Relaxed structures: BaFe4O7

In BaFe4O7, every Fe atom was replaced by Mn, Co or Ni. Each began in the structure of BaFe4O7, and the atoms and the lattice relaxed within its symmetry.

BaFe4O7 (P63/m), spin-polarized, not the ground state, relaxed in r2SCAN:
{"group": "P6_3/m", "cell": {"a": 5.196, "c": 13.83}, "sites": [["Ba", "2c", "1/3", "2/3", 0.25], ["Fe", "4e", 0, 0, 0.1143], ["Fe", "4f", "1/3", "2/3", 0.5094], ["O", "2a", 0, 0, 0.25], ["O", "12i", 0.0095, 0.3585, 0.0828]]}

BaFe4O7 (P63/m), spin-polarized, not the ground state, relaxed in r2SCAN+rVV10:
{"group": "P6_3/m", "cell": {"a": 5.181, "c": 13.78}, "sites": [["Ba", "2c", "1/3", "2/3", 0.25], ["Fe", "4e", 0, 0, 0.1142], ["Fe", "4f", "1/3", "2/3", 0.5094], ["O", "2a", 0, 0, 0.25], ["O", "12i", 0.0096, 0.3594, 0.0831]]}

BaMn4O7 (P63/m), spin-polarized, not the ground state, relaxed in PBEsol:
{"group": "P6_3/m", "cell": {"a": 5.074, "c": 13.734}, "sites": [["Ba", "2c", "1/3", "2/3", 0.25], ["Mn", "4e", 0, 0, 0.1115], ["Mn", "4f", "1/3", "2/3", 0.5033], ["O", "2a", 0, 0, 0.25], ["O", "12i", 0.0062, 0.3756, 0.0784]]}

BaCo4O7 (P63/m), spin-polarized, not the ground state, relaxed in PBEsol (doubtful):
{"group": "P6_3/m", "cell": {"a": 4.897, "c": 13.493}, "sites": [["Ba", "2c", "1/3", "2/3", 0.25], ["Co", "4e", 0, 0, 0.1142], ["Co", "4f", "1/3", "2/3", 0.5019], ["O", "2a", 0, 0, 0.25], ["O", "12i", 0.0039, 0.3638, 0.077]]}

BaNi4O7 (P63/m), spin-polarized, relaxed in PBEsol:
{"group": "P6_3/m", "cell": {"a": 4.914, "c": 13.533}, "sites": [["Ba", "2c", "1/3", "2/3", 0.25], ["Ni", "4e", 0, 0, 0.1139], ["Ni", "4f", "1/3", "2/3", 0.5021], ["O", "2a", 0, 0, 0.25], ["O", "12i", 0.0046, 0.366, 0.0775]]}

BaNi4O7 (P63/m), spin-polarized, relaxed in r2SCAN+rVV10:
{"group": "P6_3/m", "cell": {"a": 4.908, "c": 13.755}, "sites": [["Ba", "2c", "1/3", "2/3", 0.25], ["Ni", "4e", 0, 0, 0.1141], ["Ni", "4f", "1/3", "2/3", 0.5019], ["O", "2a", 0, 0, 0.25], ["O", "12i", 0.0045, 0.3661, 0.0766]]}

BaNi4O7 (P63/m), held on the lattice of BaFe4O7, spin-polarized, relaxed in r2SCAN (doubtful):
{"group": "P6_3/m", "cell": {"a": 5.196, "c": 13.829}, "sites": [["Ba", "2c", "1/3", "2/3", 0.25], ["Ni", "4e", 0, 0, 0.1114], ["Ni", "4f", "1/3", "2/3", 0.5027], ["O", "2a", 0, 0, 0.25], ["O", "12i", 0.0076, 0.3609, 0.0742]]}

BaNi4O7 (P63/m), held on the lattice of BaFe4O7, spin-polarized, relaxed in PBEsol:
{"group": "P6_3/m", "cell": {"a": 4.954, "c": 13.72}, "sites": [["Ba", "2c", "1/3", "2/3", 0.25], ["Ni", "4e", 0, 0, 0.1142], ["Ni", "4f", "1/3", "2/3", 0.5022], ["O", "2a", 0, 0, 0.25], ["O", "12i", 0.0053, 0.3649, 0.0765]]}
